Relaxed structures: K3AgCr2O8

Shear strain was applied to K3AgCr2O8 between [0001] and [1-100]. The strain is the decrease of the right angle between them, in hundredths of a radian. Only the atoms relaxed in the strained cells.

K3AgCr2O8 (P-3m1), +3.38% shear strain between [0001] and [1-100], relaxed in PBE (VASP):
{"group": "C2/m", "cell": {"a": 10.293, "b": 5.942, "c": 7.666, "beta": 91.94}, "sites": [["Ag", "2a", 0, 0, 0], ["Cr", "4i", 0.1618, 0.5, 0.2756], ["K", "2c", 0, 0, 0.5], ["K", "4i", 0.1714, 0.5, 0.8317], ["O", "4i", 0.1768, 0.5, 0.4889], ["O", "4i", 0.1921, 0, 0.8131], ["O", "8j", 0.0804, 0.2712, 0.2068]]}
